Relaxed structures: MgZnGe2O6

In MgZnGe2O6, every Ge atom was replaced by Si, Zr or Sn. Each began in the structure of MgZnGe2O6, and the atoms and the lattice relaxed within its symmetry.

MgZnGe2O6 (Cm), relaxed in r2SCAN (VASP):
{"group": "Cm", "cell": {"a": 12.031, "b": 2.977, "c": 6.27, "beta": 106.64}, "sites": [["Ge", "2a", 0.1653, 0.5, 0.3245], ["Ge", "2a", 0.3983, 0.5, 0.1905], ["Mg", "2a", 0.1114, 0, 0.8035], ["O", "2a", 0.0138, 0.5, 0.7446], ["O", "2a", 0.1487, 0, 0.1362], ["O", "2a", 0.1784, 0, 0.5361], ["O", "2a", 0.3121, 0.5, 0.9168], ["O", "2a", 0.3267, 0.5, 0.3968], ["O", "2a", 0.4882, 0, 0.2487], ["Zn", "2a", 0.3572, 0, 0.7022]]}

MgZnSi2O6 (Cm), unstable to distortion according to a learned potential, relaxed in r2SCAN (VASP):
{"group": "Cm", "cell": {"a": 11.586, "b": 2.806, "c": 6.354, "beta": 109.88}, "sites": [["Mg", "2a", 0.1328, 0, 0.8196], ["O", "2a", 0.0203, 0.5, 0.7315], ["O", "2a", 0.1348, 0, 0.1423], ["O", "2a", 0.1826, 0, 0.524], ["O", "2a", 0.3065, 0.5, 0.938], ["O", "2a", 0.3199, 0.5, 0.3683], ["O", "2a", 0.4808, 0, 0.2519], ["Si", "2a", 0.1645, 0.5, 0.3193], ["Si", "2a", 0.3952, 0.5, 0.1981], ["Zn", "2a", 0.3626, 0, 0.707]]}

MgZnSi2O6 (Cm), unstable to distortion according to a learned potential, relaxed in PBEsol (VASP):
{"group": "Cm", "cell": {"a": 11.58, "b": 2.815, "c": 6.387, "beta": 110.19}, "sites": [["Mg", "2a", 0.1337, 0, 0.8207], ["O", "2a", 0.0203, 0.5, 0.7301], ["O", "2a", 0.1333, 0, 0.1416], ["O", "2a", 0.1831, 0, 0.5247], ["O", "2a", 0.3055, 0.5, 0.937], ["O", "2a", 0.3202, 0.5, 0.3688], ["O", "2a", 0.4821, 0, 0.2542], ["Si", "2a", 0.1637, 0.5, 0.3191], ["Si", "2a", 0.395, 0.5, 0.1979], ["Zn", "2a", 0.3629, 0, 0.7059]]}

MgZnZr2O6 (Cm), relaxed in PBEsol (VASP):
{"group": "Cm", "cell": {"a": 12.752, "b": 3.206, "c": 5.348, "beta": 92.76}, "sites": [["Mg", "2a", 0.0544, 0, 0.6822], ["O", "2a", 0.026, 0.5, 0.3694], ["O", "2a", 0.1244, 0, 0.0446], ["O", "2a", 0.1889, 0, 0.5133], ["O", "2a", 0.305, 0.5, 0.9712], ["O", "2a", 0.3542, 0.5, 0.4397], ["O", "2a", 0.4708, 0, 0.8694], ["Zn", "2a", 0.3242, 0, 0.7063], ["Zr", "2a", 0.1971, 0.5, 0.25], ["Zr", "2a", 0.4549, 0.5, 0.1539]]}

MgZnSi2O6 (Cm), held on the lattice of MgZnGe2O6, relaxed in r2SCAN (VASP):
{"group": "Cm", "cell": {"a": 12.032, "b": 2.977, "c": 6.269, "beta": 106.63}, "sites": [["Mg", "2a", 0.1085, 0, 0.8014], ["O", "2a", 0.0115, 0.5, 0.733], ["O", "2a", 0.1415, 0, 0.1462], ["O", "2a", 0.1847, 0, 0.53], ["O", "2a", 0.3188, 0.5, 0.361], ["O", "2a", 0.3249, 0.5, 0.9372], ["O", "2a", 0.477, 0, 0.2481], ["Si", "2a", 0.1736, 0.5, 0.3218], ["Si", "2a", 0.4015, 0.5, 0.1964], ["Zn", "2a", 0.3581, 0, 0.7249]]}

MgZnSi2O6 (Cm), held on the lattice of MgZnGe2O6, relaxed in PBEsol (VASP):
{"group": "Cm", "cell": {"a": 11.943, "b": 2.982, "c": 6.338, "beta": 107.23}, "sites": [["Mg", "2a", 0.1111, 0, 0.8046], ["O", "2a", 0.0121, 0.5, 0.7325], ["O", "2a", 0.1383, 0, 0.1458], ["O", "2a", 0.1852, 0, 0.5296], ["O", "2a", 0.3185, 0.5, 0.3588], ["O", "2a", 0.3236, 0.5, 0.9369], ["O", "2a", 0.4808, 0, 0.2521], ["Si", "2a", 0.1704, 0.5, 0.3204], ["Si", "2a", 0.4019, 0.5, 0.1965], ["Zn", "2a", 0.3581, 0, 0.7229]]}
